Computed properties of NaAgIn2Se4 (Pc)

NaAgIn2Se4 was derived from AgInSe2 (I-42d) by making a 2 + 2 superlattice of Ag and Na (110) planes.

Method
Structure relaxed by r2SCAN in the program VASP. Also run on that structure: the hybrid PBE0 (VASP). Relaxed separately: PBEsol (VASP).

Computing times, on virtual CPUs of a shared Intel Xeon server
Method | k-points | One run
r2SCAN (VASP) | 4×4×3 | 3 min on 8 CPUs
PBEsol (VASP) | 4×4×3 | 3.9 min on 4 CPUs
PBE0 (VASP) | 2×2×2 | 4.6 min on 16 CPUs
One run is the wall time to compute the 16-atom cell from scratch, at fixed geometry with those k-points, plus any analysis of its bands, orbitals and charges, which differs between methods.

Structure
The crystal is monoclinic (Pc). Its primitive cell in extended XYZ format, in Å:
16
Lattice="2.07 -7.0399 0 -7.3078 -0.2409 0 0 0 -9.0005" pbc="T T T"
Se -3.661 -2.729 -6.827
Se 0.846 -6.094 -2.385
Se -2.785 -6.357 -4.525
Se -0.164 -2.773 -0.117
Se 0.871 -6.293 -6.634
Se -3.82 -2.838 -2.225
Se -2.626 -6.249 -8.923
Se -0.189 -2.574 -4.366
Na 2.061 -7.03 -0.059
Na 1.026 -3.51 -6.691
Ag -2.651 -3.671 -4.516
Ag -3.686 -0.151 -2.235
In -3.628 -0.123 -6.706
In 1.027 -3.505 -2.286
In -2.593 -3.643 -0.044
In 2.062 -7.025 -4.465

Properties
Property | r2SCAN | PBE0 | PBEsol
Band gap (eV) | 0.91 | 2.16 | 0.37
Formation energy (eV/atom) | −0.758 | n/a | −0.555
Volume per atom (Å³) | 29.22 | n/a | 28.69
Harmonic-mean electron mass (m_e) | 0.129 | n/a | 0.071
Harmonic-mean hole mass (m_e) | 0.38 | n/a | 0.18

In r2SCAN the gap is direct in this ordered cell; the valence edge is mainly Se p and Ag d; the conduction edge is mainly In s and Se s.

Stability
At 0 K, the machine-learned potential PET-OMat-S+D3(BJ) finds no imaginary vibration at the zone centre.